LiMnBO3 (P-6)

The starting structure is Crystallography Open Database 1511217.

Method
VASP relaxed the atoms and the lattice in PBE+U, with PBE PAW potentials (Li_sv, B, O, Mn_pv), a 520 eV cutoff, Gaussian smearing of 0.05 eV, U = 3.9 eV on Mn d and 3×3×7 k-points along the computed cell's own vectors. r2SCAN was run once at that geometry, with no U, from the same starting spins. The spins are collinear and spin–orbit coupling is left out, so no moment has an orbital part. An atom's moment is the part within a sphere round it, so the atoms' moments needn't add up to the cell's. In a test, such moments on V to Ni lay typically 0.2 to 0.4 μB from measured ordered moments. In a test, a search of spin orders like the one below ended with antiparallel spins for three in four known antiferromagnets, and with parallel ones for seven in eight ferromagnets.

Computing times, on virtual CPUs of a shared Intel Xeon server
Method | k-points | Work | Runs | Total CPU time
PBE+U (VASP) | 3×3×7 | 1 cell of 18 atoms, relaxed | 5 | 23 min
r2SCAN (VASP) | 3×3×7 | 1 cell of 18 atoms, fixed geometry | 1 | 14 min
A total includes any relaxation, mostly from another method's geometry, and further runs for band edges, spin states, other properties or references, whose cells and meshes can differ.

The PBE+U formation energy is against the pure elements, each relaxed by the same method but with no U on Mn. It includes the fitted corrections of Wang et al. (2021) that the Materials Project uses: −0.687 eV for each O and −1.668 eV for each Mn. In a test on known compounds, such values lay typically 0.05 eV per atom from measured enthalpies, and over 0.18 in one case of ten. It doesn't show whether the crystal is stable against other compounds.

Structure
The crystal is hexagonal (P-6). Its 18-atom cell in POSCAR format:
LiMnBO3
1.0
8.2499 0 0
-4.1249 7.1446 0
0 0 3.1902
Li B O Mn
3 3 9 3
Direct
0.0155 0.2986 0.5
0.2831 0.9845 0.5
0.7014 0.7169 0.5
0.3333 0.6667 0.5
0.6667 0.3333 0.5
0 0 0
0.7492 0.2216 0.5
0.4724 0.2508 0.5
0.7784 0.5276 0.5
0.1162 0.9222 0
0.806 0.8838 0
0.0778 0.194 0
0.1391 0.5772 0.5
0.4381 0.8609 0.5
0.4228 0.5619 0.5
0.3716 0.3609 0
0.9893 0.6284 0
0.6391 0.0107 0

Spin moments in μB, in the same order of atoms:
PBE+U: 0.00 0.00 0.00 0.01 0.01 0.00 −0.02 0.03 0.03 0.02 −0.02 0.02 0.04 −0.03 0.04 4.62 4.62 −4.61
r2SCAN: 0.00 0.00 0.00 0.01 0.01 0.00 −0.04 0.05 0.05 0.04 −0.03 0.04 0.06 −0.05 0.06 4.53 4.54 −4.53

Results
Property | Method and value
Net spin moment of the 18-atom cell | PBE+U gives 5.00 μB, r2SCAN gives 5.00 μB
Formation energy | PBE+U gives −2.520 eV/atom
Volume | PBE+U gives 10.45 Å³ per atom

In PBE+U the state given has antiparallel spins that don't cancel, and a gap at the computed k-points. Its spins started with sizes of 5 μB on Mn. The crystal was first relaxed from a start with parallel spins, and one other pattern of signs was then tried at that geometry. That lay 4 meV per atom of Mn below the first state, so it was relaxed in its turn and is the one given. The first had parallel spins, with a net moment of 15.00 μB for this cell. So small a difference leaves the true order open. The relaxation kept the symmetry of the atoms and their starting spins. Any distortions of under 0.02 Å were then averaged out.

Experiment
The measured lattice constant a is 8.172 Å (Legagneur, 2001), while PBE+U gives 8.250 Å. The measured lattice constant c is 3.1473 Å (Legagneur, 2001), while PBE+U gives 3.190 Å.